Relaxed structures: ScAg5

In ScAg5, a fraction x of the Sc atoms was replaced by Mg. Every composition used one cell of 12 atoms with 2 of these sites, and the atoms and the lattice relaxed.

ScAg5 (Amm2), relaxed in r2SCAN (VASP):
{"group": "Amm2", "cell": {"a": 4.845, "b": 8.757, "c": 5.058}, "sites": [["Ag", "2b", 0.5, 0, 0.6635], ["Ag", "4d", 0, 0.1667, 0.4998], ["Ag", "4e", 0.5, 0.1683, 0.1686], ["Sc", "2a", 0, 0, 0.9997]]}

ScAg5 (Amm2), relaxed in PBEsol (VASP):
{"group": "Amm2", "cell": {"a": 4.784, "b": 8.657, "c": 4.998}, "sites": [["Ag", "2b", 0.5, 0, 0.6629], ["Ag", "4d", 0, 0.1666, 0.4998], ["Ag", "4e", 0.5, 0.1686, 0.1689], ["Sc", "2a", 0, 0, 0.9997]]}

MgScAg10 (Imm2), relaxed in PBEsol (VASP):
{"group": "Imm2", "cell": {"a": 8.657, "b": 9.469, "c": 5.0}, "sites": [["Ag", "4c", 0.166, 0, 0.4989], ["Ag", "4c", 0.1674, 0.5, 0.5011], ["Ag", "4d", 0, 0.2492, 0.336], ["Ag", "8e", 0.1681, 0.2476, 0.8324], ["Mg", "2a", 0, 0, 0.9987], ["Sc", "2b", 0, 0.5, 0.9995]]}

MgAg5 (Amm2), relaxed in r2SCAN (VASP):
{"group": "Amm2", "cell": {"a": 4.755, "b": 8.721, "c": 5.039}, "sites": [["Ag", "2b", 0.5, 0, 0.6669], ["Ag", "4d", 0, 0.1666, 0.5], ["Ag", "4e", 0.5, 0.1667, 0.1665], ["Mg", "2a", 0, 0, 0.0001]]}

MgAg5 (Amm2), relaxed in PBEsol (VASP):
{"group": "Amm2", "cell": {"a": 4.703, "b": 8.63, "c": 4.985}, "sites": [["Ag", "2b", 0.5, 0, 0.6653], ["Ag", "4d", 0, 0.1666, 0.5], ["Ag", "4e", 0.5, 0.1674, 0.1673], ["Mg", "2a", 0, 0, 0.0001]]}
